YScIn2N4 (P21/m)

The starting structure is that of ScN (Fm-3m), with 1/2 of the Sc replaced by In and 1/4 of the Sc replaced by Y in one ordered arrangement.

Method
The geometry is from HSE06 (our DFT code, 420 eV cutoff) under symmetry constraints. Single-point runs followed with r2SCAN+SOC (our DFT code). Values from r2SCAN (our DFT code) follow a separate relaxation.

Computing times, on virtual CPUs of a shared AMD EPYC server
Method | k-points | One run
HSE06 (our DFT code) | 4×7×2 | 79 s on 2 CPUs
HSE06 (VASP) | 3×5×2 | not given
r2SCAN (our DFT code) | 4×7×2 | 49 s on 1 CPU
r2SCAN+SOC (our DFT code) | 4×7×2 | 71 s on 2 CPUs
HISS (our DFT code) | 3×5×2 | 1.7 min on 1 CPU
One run is the wall time to compute the 16-atom cell from scratch, at fixed geometry with those k-points, plus any analysis of its bands, orbitals and charges, which differs between methods. Semilocal runs correct the energies, forces and stresses of HSE06 (VASP) and HISS (our DFT code) for a coarse k-mesh, and a single run's time leaves them out.

Properties
Band gap (eV): HSE06 gives 2.22, r2SCAN gives 1.60, r2SCAN+SOC gives 1.66
Formation energy (eV/atom): HSE06 gives −0.816, r2SCAN gives −0.974
Volume per atom (Å³): HSE06 gives 12.69, r2SCAN gives 12.82
Harmonic-mean electron mass (m_e): r2SCAN gives 0.178, r2SCAN+SOC gives 0.183

In HSE06 the gap is direct; the valence edge is mainly N p; the conduction edge is mainly In s and N s. The hybrid HISS in our DFT code disagrees on the band gap, giving 2.88 eV.

Stability
At 0 K, PBEsol in our DFT code finds no imaginary vibration at the zone centre.

Structure
data_YScIn2N4
_symmetry_space_group_name_H-M 'P21/m'
_symmetry_Int_Tables_number 11
_cell_length_a 5.677
_cell_length_b 3.312
_cell_length_c 10.947
_cell_angle_alpha 90
_cell_angle_beta 99.36
_cell_angle_gamma 90
loop_
_atom_site_label
_atom_site_fract_x
_atom_site_fract_y
_atom_site_fract_z
N1 0.9875 0.25 0.2431
N2 0.7421 0.75 0.0021
N3 0.5035 0.75 0.2408
N4 0.247 0.75 0.5005
Sc1 0.6298 0.25 0.1219
Y1 0.3672 0.25 0.3687
In1 0.1249 0.75 0.1203
In2 0.1297 0.25 0.6264